Computed properties of KInGa2 (Fm-3m)

KInGa2 was built from KIn3 (Fm-3m) by replacing 66.7% of the In by Ga in an ordered pattern.

How was it computed?
Structure relaxed by PBEsol in the program GPAW. Relaxed separately: the machine-learned potential MACE-MPA-0.

Computing times, on virtual CPUs of a shared server
Method | k-points | One run
PBEsol (GPAW) | 8×8×8 | 52 s on 2 CPUs
MACE-MPA-0 | n/a | under 1 s on 1 CPU
One run is the wall time to compute the 4-atom cell from scratch, at fixed geometry with those k-points, plus any analysis of its bands, orbitals and charges, which differs between methods.

The density of states is a broadened average over interpolated bands, and can be 20% or more from the value at the Fermi level itself.

Where are the atoms?
The crystal is cubic (Fm-3m). Its primitive cell in extended XYZ format, in Å:
4
Lattice="0 3.5964 3.5964 3.5964 0 3.5964 3.5964 3.5964 0" pbc="T T T"
K 0 0 0
Ga 5.395 5.395 5.395
Ga 1.798 1.798 1.798
In 3.596 3.596 3.596

What is known of its stability?
At 0 K, PBEsol finds no imaginary vibration at the zone centre. In PBEsol it is unstable against its elements.

What does the calculation predict?
Property | PBEsol | MACE-MPA-0
Formation energy (eV/atom) | 0.048 | 0.041
Volume per atom (Å³) | 23.26 | 25.15
Bulk modulus (GPa) | 33 | 25
Density of states within 0.4 eV of E_F (states/eV per atom) | 0.31 | n/a
Shear modulus (GPa) | 11 | 5
Debye temperature from elasticity (K) | 167 | 122

It has no band gap in PBEsol. With 11×11×11 k-points in place of 8×8×8, PBEsol gives a density of states within 0.4 eV of E_F of 0.35 states/eV per atom.